Relaxed structures: Hg2ZnO3

Films of Hg2ZnO3 with (100) faces were cut to different thicknesses. Each has the bulk's composition, and bare surfaces. Indices refer to the conventional cell of the ordered crystal (Cmc21). The in-plane lattice was held at the bulk's, and all atoms relaxed.

Hg2ZnO3 (Cmc21), relaxed in r2SCAN+D3(BJ):
{"group": "Cmc2_1", "cell": {"a": 10.573, "b": 6.268, "c": 5.504}, "sites": [["Hg", "8b", 0.1606, 0.1659, 0.5064], ["O", "4a", 0, 0.3744, 0.6342], ["O", "8b", 0.1505, 0.1824, 0.0798], ["Zn", "4a", 0, 0.3434, 0.9897]]}

The (100) surface of Hg2ZnO3 (Cmc21), 5.3 Å film, relaxed in r2SCAN:
12
Lattice="5.5475 0 0 0 6.2676 0 0 0 16.3818" pbc="T T F"
O 4.765 1.669 6.576
Hg 3.34 3.086 6.586
Hg 0.567 3.182 6.586
O 1.992 4.598 6.576
Zn 5.455 0.415 8.191
O 1.655 1.14 8.191
O 4.428 5.128 8.191
Zn 2.681 5.852 8.191
O 4.765 1.669 9.805
Hg 3.34 3.086 9.796
Hg 0.567 3.182 9.796
O 1.992 4.598 9.805

The (100) surface of Hg2ZnO3 (Cmc21), 5.3 Å film, relaxed in PBEsol:
12
Lattice="5.5419 0 0 0 6.2524 0 0 0 16.3818" pbc="T T F"
O 4.766 1.666 6.564
Hg 0.603 3.143 6.592
Hg 3.374 3.11 6.592
O 1.995 4.587 6.564
Zn 5.407 0.414 8.191
O 1.612 1.136 8.191
O 4.383 5.117 8.191
Zn 2.636 5.838 8.191
O 4.766 1.666 9.818
Hg 0.603 3.143 9.79
Hg 3.374 3.11 9.79
O 1.995 4.587 9.818

The (100) surface of Hg2ZnO3 (Cmc21), 5.3 Å film, relaxed in r2SCAN+D3(BJ):
12
Lattice="5.5152 0 0 0 6.2596 0 0 0 16.3818" pbc="T T F"
O 4.735 1.657 6.584
Hg 3.288 3.051 6.594
Hg 0.53 3.209 6.594
O 1.978 4.603 6.584
Zn 5.453 0.42 8.191
O 1.685 1.15 8.191
O 4.442 5.11 8.191
Zn 2.696 5.84 8.191
O 4.735 1.657 9.798
Hg 3.288 3.051 9.788
Hg 0.53 3.209 9.788
O 1.978 4.603 9.798

The (100) surface of Hg2ZnO3 (Cmc21), 10.5 Å film, relaxed in r2SCAN:
24
Lattice="5.5475 0 0 0 6.2676 0 0 0 21.6561" pbc="T T F"
O 4.94 1.686 6.593
O 2.166 4.582 6.593
Hg 3.428 2.993 6.667
Hg 0.654 3.274 6.667
O 1.922 1.024 8.128
O 4.695 5.244 8.128
Zn 0.019 0.669 8.273
Zn 2.792 5.599 8.273
O 4.919 1.821 9.747
O 2.145 4.447 9.747
Hg 2.547 2.226 9.898
Hg 5.321 4.042 9.898
Hg 5.321 0.908 11.758
Hg 2.547 5.36 11.758
O 2.145 1.313 11.909
O 4.919 4.955 11.909
Zn 2.792 2.465 13.383
Zn 0.019 3.803 13.383
O 4.695 2.11 13.528
O 1.922 4.158 13.528
Hg 0.654 0.14 14.989
Hg 3.428 6.127 14.989
O 2.166 1.448 15.063
O 4.94 4.82 15.063

The (100) surface of Hg2ZnO3 (Cmc21), 10.5 Å film, relaxed in PBEsol:
24
Lattice="5.5419 0 0 0 6.2524 0 0 0 21.6561" pbc="T T F"
O 4.946 1.681 6.617
O 2.175 4.571 6.617
Hg 3.461 3.014 6.697
Hg 0.691 3.239 6.697
O 1.902 1.02 8.149
O 4.673 5.232 8.149
Zn 0.005 0.664 8.315
Zn 2.776 5.588 8.315
O 4.886 1.798 9.787
O 2.116 4.454 9.787
Hg 2.555 2.262 9.87
Hg 5.326 3.99 9.87
Hg 5.326 0.864 11.786
Hg 2.555 5.388 11.786
O 2.116 1.328 11.869
O 4.886 4.924 11.869
Zn 2.776 2.462 13.341
Zn 0.005 3.79 13.341
O 4.673 2.106 13.507
O 1.902 4.147 13.507
Hg 0.691 0.113 14.959
O 2.175 1.445 15.039
O 4.946 4.807 15.039
Hg 3.461 6.14 14.959

The (100) surface of Hg2ZnO3 (Cmc21), 10.5 Å film, relaxed in r2SCAN+D3(BJ):
24
Lattice="5.5152 0 0 0 6.2596 0 0 0 21.6561" pbc="T T F"
O 4.885 1.676 6.609
O 2.127 4.583 6.609
Hg 3.319 2.927 6.701
Hg 0.562 3.333 6.701
O 1.95 1.03 8.124
O 4.707 5.229 8.124
Zn 0.046 0.674 8.257
Zn 2.803 5.585 8.257
O 4.923 1.82 9.739
O 2.165 4.44 9.739
Hg 2.548 2.215 9.916
Hg 5.305 4.045 9.916
Hg 5.305 0.915 11.74
Hg 2.548 5.345 11.74
O 2.165 1.31 11.917
O 4.923 4.949 11.917
Zn 2.803 2.456 13.399
Zn 0.046 3.804 13.399
O 4.707 2.099 13.532
O 1.95 4.16 13.532
Hg 0.562 0.203 14.955
O 2.127 1.453 15.047
O 4.885 4.806 15.047
Hg 3.319 6.057 14.955

The (100) surface of Hg2ZnO3 (Cmc21), 15.8 Å film, relaxed in r2SCAN:
36
Lattice="5.5475 0 0 0 6.2676 0 0 0 26.9303" pbc="T T F"
O 4.98 1.687 6.569
Hg 3.462 2.987 6.645
Hg 0.688 3.28 6.645
O 2.206 4.58 6.569
O 1.968 1.01 8.109
O 4.742 5.257 8.109
Zn 0.063 0.682 8.252
Zn 2.836 5.585 8.252
O 4.981 1.863 9.715
O 2.208 4.405 9.715
Hg 2.624 2.195 9.882
Hg 5.398 4.073 9.882
Hg 5.409 1.002 11.753
Hg 2.635 5.266 11.753
O 2.218 1.201 11.859
O 4.992 5.066 11.859
Zn 2.743 2.184 13.465
O 4.715 2.304 13.465
O 1.941 3.964 13.465
Zn 5.516 4.084 13.465
O 2.218 1.201 15.071
O 4.992 5.066 15.071
Hg 5.409 1.002 15.177
Hg 2.635 5.266 15.177
Hg 2.624 2.195 17.048
Hg 5.398 4.073 17.048
O 4.981 1.863 17.215
O 2.208 4.405 17.215
Zn 0.063 0.682 18.678
Zn 2.836 5.585 18.678
O 1.968 1.01 18.822
O 4.742 5.257 18.822
Hg 3.462 2.987 20.286
Hg 0.688 3.28 20.286
O 4.98 1.687 20.361
O 2.206 4.58 20.361

The (100) surface of Hg2ZnO3 (Cmc21), 15.8 Å film, relaxed in PBEsol:
36
Lattice="5.5419 0 0 0 6.2524 0 0 0 26.9303" pbc="T T F"
O 4.973 1.683 6.61
O 2.202 4.57 6.61
Hg 3.468 2.991 6.696
Hg 0.697 3.262 6.696
O 1.956 1.008 8.144
O 4.727 5.245 8.144
Zn 0.055 0.68 8.303
Zn 2.825 5.573 8.303
O 4.962 1.851 9.762
O 2.191 4.402 9.762
Hg 2.633 2.211 9.889
Hg 5.404 4.041 9.889
Hg 5.42 0.972 11.781
Hg 2.649 5.28 11.781
O 2.209 1.213 11.859
O 4.98 5.04 11.859
Zn 2.745 2.186 13.465
O 4.712 2.293 13.465
O 1.941 3.96 13.465
Zn 5.516 4.067 13.465
Hg 5.42 0.972 15.149
O 2.209 1.213 15.072
O 4.98 5.04 15.072
Hg 2.649 5.28 15.149
Hg 2.633 2.211 17.041
Hg 5.404 4.041 17.041
O 4.962 1.851 17.168
O 2.191 4.402 17.168
Zn 0.055 0.68 18.628
Zn 2.825 5.573 18.628
O 1.956 1.008 18.787
O 4.727 5.245 18.787
Hg 3.468 2.991 20.235
Hg 0.697 3.262 20.235
O 4.973 1.683 20.32
O 2.202 4.57 20.32

The (100) surface of Hg2ZnO3 (Cmc21), 15.8 Å film, relaxed in r2SCAN+D3(BJ):
36
Lattice="5.5152 0 0 0 6.2596 0 0 0 26.9303" pbc="T T F"
O 4.917 1.678 6.597
O 2.16 4.582 6.597
Hg 3.344 2.919 6.69
Hg 0.586 3.341 6.69
O 1.989 1.016 8.115
O 4.747 5.244 8.115
Zn 0.084 0.687 8.248
Zn 2.842 5.573 8.248
O 4.978 1.857 9.721
O 2.22 4.402 9.721
Hg 2.621 2.195 9.903
Hg 5.379 4.065 9.903
Hg 5.383 1 11.754
Hg 2.625 5.26 11.754
O 2.223 1.199 11.865
O 4.98 5.061 11.865
Zn 2.739 2.182 13.465
O 4.706 2.301 13.465
O 1.949 3.959 13.465
Zn 5.497 4.077 13.465
O 2.223 1.199 15.065
O 4.98 5.061 15.065
Hg 5.383 1 15.176
Hg 2.625 5.26 15.176
Hg 2.621 2.195 17.027
Hg 5.379 4.065 17.027
O 4.978 1.857 17.21
O 2.22 4.402 17.21
Zn 0.084 0.687 18.682
Zn 2.842 5.573 18.682
O 1.989 1.016 18.816
O 4.747 5.244 18.816
Hg 3.344 2.919 20.24
Hg 0.586 3.341 20.24
O 4.917 1.678 20.333
O 2.16 4.582 20.333
